MgZnB4C4 (P2/m)

MgZnB4C4 was modelled from MgCdB4C4 (P2/m; itself made from MgB2C2 by substitution) by replacing Cd by Zn.

Method
VASP relaxed the cell in PBE, with PBE PAW potentials (B, C, Mg, Zn), a 520 eV cutoff, Gaussian smearing of 0.1 eV. That geometry also served for the hybrid HSE06@PBE (GPAW). A copy was also relaxed with the machine-learned potential SevenNet-0.

Computing times, on virtual CPUs of a shared server
Method | k-points | One run
PBE (VASP) | 7×11×4 | not given
HSE06@PBE (GPAW) | 4×6×2 | 2.8 min on 2 CPUs
SevenNet-0 | n/a | under 1 s on 1 CPU
One run is the wall time to compute the 10-atom cell from scratch, at fixed geometry with those k-points, plus any analysis of its bands, orbitals and charges, which differs between methods.

A machine-learned potential finds that this structure, once disturbed, distorts and gains at least 21 meV per atom. The HSE06@PBE k-mesh misses a band edge, which was reached by a step of 0.26 eV along the PBE bands. The formation energy's elemental references include diamond-cubic C. In PBE, the conduction edge lies off the points of symmetry and was only roughly located, which at times puts the electron mass 10% or more off.

Structure
The crystal is monoclinic (P2/m). Its primitive cell in extended XYZ format, in Å:
10
Lattice="4.6689 0 -0.0249 0 2.7613 0 -0.0451 0 7.2787" pbc="T T T"
B 4.003 1.381 5.308
B 0.621 1.381 1.946
B 2.96 0 1.689
B 1.664 0 5.565
C 3.742 1.381 1.618
C 0.882 1.381 5.636
C 3.215 0 5.281
C 1.409 0 1.972
Mg 0 0 0
Zn 2.312 1.381 3.627

Stability
At 0 K, SevenNet-0 finds it unstable against strain.

Properties
Property | Method and value
Band gap (eV) | PBE gives 0.59, HSE06@PBE gives 1.42
Formation energy (eV/atom) | PBE gives −0.016, SevenNet-0 gives −0.080
Volume per atom (Å³) | PBE gives 9.38, SevenNet-0 gives 9.38
Harmonic-mean electron mass (m_e) | PBE gives 0.422
Harmonic-mean hole mass (m_e) | PBE gives 0.87

In PBE the gap is indirect; the valence edge is mainly C p and B p; the conduction edge is mainly B p and Zn s.